Relaxed structures: HfMoN

In HfMoN, one N atom in 9 was replaced by C or P. All runs used one cell of 27 atoms, in which the atoms and the lattice relaxed.

C substituting for N in HfMoN (P3m1), 1 in 9, relaxed in r2SCAN:
{"group": "R3m", "cell": {"a": 9.432, "c": 14.441}, "sites": [["C", "3a", 0, 0, 0.0052], ["Hf", "9b", 0.1108, 0.5554, 0.2493], ["Hf", "9b", 0.111, 0.222, 0.9156], ["Hf", "9b", 0.111, 0.2221, 0.2497], ["Mo", "9b", 0.222, 0.4439, 0.7488], ["Mo", "9b", 0.222, 0.4441, 0.0822], ["Mo", "9b", 0.2221, 0.4442, 0.4143], ["N", "3a", 0, 0, 0.3357], ["N", "3a", 0, 0, 0.6682], ["N", "18c", 0.0009, 0.3342, 0.6685]]}

C substituting for N in HfMoN (P3m1), 1 in 9, relaxed in PBEsol:
{"group": "R3m", "cell": {"a": 9.379, "c": 14.348}, "sites": [["C", "3a", 0, 0, 0.0055], ["Hf", "9b", 0.1108, 0.5554, 0.2494], ["Hf", "9b", 0.111, 0.222, 0.2499], ["Hf", "9b", 0.1111, 0.2221, 0.9155], ["Mo", "9b", 0.2218, 0.4436, 0.7481], ["Mo", "9b", 0.222, 0.444, 0.0811], ["Mo", "9b", 0.2221, 0.4442, 0.4134], ["N", "3a", 0, 0, 0.3367], ["N", "3a", 0, 0, 0.6691], ["N", "18c", 0.001, 0.3344, 0.6694]]}

P substituting for N in HfMoN (P3m1), 1 in 9, relaxed in r2SCAN:
{"group": "R3m", "cell": {"a": 9.56, "c": 14.376}, "sites": [["Hf", "9b", 0.1074, 0.2149, 0.9261], ["Hf", "9b", 0.1109, 0.5555, 0.9082], ["Hf", "9b", 0.1111, 0.2221, 0.5741], ["Mo", "9b", 0.192, 0.384, 0.7518], ["Mo", "9b", 0.2152, 0.1076, 0.4097], ["Mo", "9b", 0.2184, 0.1092, 0.7489], ["N", "3a", 0, 0, 0.3262], ["N", "3a", 0, 0, 0.6615], ["N", "18c", 0.0092, 0.3356, 0.3299], ["P", "3a", 0, 0, 0.0763]]}

P substituting for N in HfMoN (P3m1), 1 in 9, relaxed in PBEsol:
{"group": "R3m", "cell": {"a": 9.519, "c": 14.241}, "sites": [["Hf", "9b", 0.1073, 0.2145, 0.925], ["Hf", "9b", 0.1111, 0.2221, 0.2423], ["Hf", "9b", 0.1111, 0.5555, 0.241], ["Mo", "9b", 0.1928, 0.3857, 0.7515], ["Mo", "9b", 0.2169, 0.1084, 0.4081], ["Mo", "9b", 0.2177, 0.1089, 0.7472], ["N", "3a", 0, 0, 0.3289], ["N", "3a", 0, 0, 0.6626], ["N", "18c", 0.008, 0.3356, 0.3308], ["P", "3a", 0, 0, 0.0787]]}
